MgGeS2 (R-3m)

MgGeS2 was modelled from MgGeTe2 (R-3m) by replacing Te by S.

How was it computed?
We optimised the atoms and lattice with plane-wave r2SCAN in VASP, keeping the symmetry. We then ran the hybrid HSE06 (VASP) on the result. For comparison we relaxed it with PBEsol (Quantum ESPRESSO) and the machine-learned potential PET-OMat-S.

Computing times, on virtual CPUs of a shared Intel Xeon server
Method | k-points | One run
r2SCAN (VASP) | 9×9×9 | not given
PBEsol (Quantum ESPRESSO) | 9×9×9 | not given
GLLB-SC (GPAW) | 9×9×9 | 82 s on 2 CPUs
TASK (GPAW) | 9×9×9 | 2.8 min on 2 CPUs
HSE06 (VASP) | 5×5×5 | not given
PET-OMat-S | n/a | under 1 s on 1 CPU
One run is the wall time to compute the 4-atom cell from scratch, at fixed geometry with those k-points, plus any analysis of its bands, orbitals and charges, which differs between methods.

The formation energy's elemental references include the S8 molecule.

Where are the atoms?
The crystal is trigonal, R-3m (No. 166, hexagonal axes), with a = 3.770 Å, c = 18.475 Å. Its sites are Mg 3a (0, 0, 0); Ge 3b (0, 0, 1/2); S 6c (0, 0, 0.2542). Mg has 6 S at 2.62 Å; Ge has 6 S at 2.71 Å.

What is known of its stability?
At 0 K, r2SCAN finds it unstable, with imaginary vibration at the zone centre (down to 28i cm⁻¹), though PBEsol finds no imaginary vibration at the zone centre.

What does the calculation predict?
Property | r2SCAN | HSE06 | PBEsol | PET-OMat-S
Band gap (eV) | 1.23 | 1.57 | 0.97 | n/a
Formation energy (eV/atom) | −0.858 | n/a | −0.839 | −0.781
Volume per atom (Å³) | 18.95 | n/a | 18.59 | 19.25
Bulk modulus (GPa) | n/a | n/a | 75 | 66
Harmonic-mean hole mass (m_e) | 0.55 | n/a | 0.77 | n/a
Shear modulus (GPa) | n/a | n/a | 46 | 43
Debye temperature from elasticity (K) | n/a | n/a | 444 | 433
Highest TO phonon at Γ (cm⁻¹) | n/a | n/a | 271 | 264

In r2SCAN the gap is indirect; the valence edge is mainly S p and Ge s; the conduction edge is mainly Ge p and Mg s. GLLB-SC in the program GPAW disagrees on the band gap, giving 2.05 eV.